Relaxed structures: Sn2Ge3Te5

In Sn2Ge3Te5, every Te atom was replaced by S or Se. Each began in the structure of Sn2Ge3Te5, and the atoms and the lattice relaxed within its symmetry.

Sn2Ge3Te5 (Immm), unstable to distortion according to a learned potential, relaxed in PBEsol (VASP):
{"group": "Immm", "cell": {"a": 4.276, "b": 6.075, "c": 21.463}, "sites": [["Ge", "2a", 0, 0, 0], ["Ge", "4i", 0, 0, 0.4039], ["Sn", "4i", 0, 0, 0.1995], ["Te", "2d", 0, 0.5, 0], ["Te", "4j", 0, 0.5, 0.1922], ["Te", "4j", 0, 0.5, 0.4052]]}

Sn2Ge3Te5 (Immm), unstable to distortion according to a learned potential, relaxed in MS-B86bl (VASP):
{"group": "Immm", "cell": {"a": 4.305, "b": 6.105, "c": 21.584}, "sites": [["Ge", "2a", 0, 0, 0], ["Ge", "4i", 0, 0, 0.404], ["Sn", "4i", 0, 0, 0.1993], ["Te", "2d", 0, 0.5, 0], ["Te", "4j", 0, 0.5, 0.1922], ["Te", "4j", 0, 0.5, 0.4053]]}

Sn2Ge3S5 (Immm), unstable to distortion according to a learned potential, relaxed in PBEsol (VASP):
{"group": "Immm", "cell": {"a": 3.869, "b": 5.52, "c": 19.573}, "sites": [["Ge", "2a", 0, 0, 0], ["Ge", "4i", 0, 0, 0.4047], ["S", "2d", 0, 0.5, 0], ["S", "4j", 0, 0.5, 0.1905], ["S", "4j", 0, 0.5, 0.4057], ["Sn", "4i", 0, 0, 0.198]]}

Sn2Ge3S5 (Immm), unstable to distortion according to a learned potential, relaxed in MS-B86bl (VASP):
{"group": "Immm", "cell": {"a": 3.933, "b": 5.602, "c": 19.792}, "sites": [["Ge", "2a", 0, 0, 0], ["Ge", "4i", 0, 0, 0.4038], ["S", "2d", 0, 0.5, 0], ["S", "4j", 0, 0.5, 0.1907], ["S", "4j", 0, 0.5, 0.4054], ["Sn", "4i", 0, 0, 0.1974]]}

Sn2Ge3Se5 (Immm), unstable to distortion according to a learned potential, relaxed in r2SCAN (VASP):
{"group": "Immm", "cell": {"a": 4.074, "b": 5.794, "c": 20.506}, "sites": [["Ge", "2a", 0, 0, 0], ["Ge", "4i", 0, 0, 0.404], ["Se", "2d", 0, 0.5, 0], ["Se", "4j", 0, 0.5, 0.1919], ["Se", "4j", 0, 0.5, 0.4052], ["Sn", "4i", 0, 0, 0.1979]]}

Sn2Ge3Se5 (Immm), unstable to distortion according to a learned potential, relaxed in PBEsol (VASP):
{"group": "Immm", "cell": {"a": 4.031, "b": 5.733, "c": 20.293}, "sites": [["Ge", "2a", 0, 0, 0], ["Ge", "4i", 0, 0, 0.4042], ["Se", "2d", 0, 0.5, 0], ["Se", "4j", 0, 0.5, 0.1919], ["Se", "4j", 0, 0.5, 0.4054], ["Sn", "4i", 0, 0, 0.1986]]}

Sn2Ge3Se5 (Immm), unstable to distortion according to a learned potential, relaxed in MS-B86bl (VASP):
{"group": "Immm", "cell": {"a": 4.064, "b": 5.801, "c": 20.591}, "sites": [["Ge", "2a", 0, 0, 0], ["Ge", "4i", 0, 0, 0.4038], ["Se", "2d", 0, 0.5, 0], ["Se", "4j", 0, 0.5, 0.1919], ["Se", "4j", 0, 0.5, 0.4054], ["Sn", "4i", 0, 0, 0.1981]]}
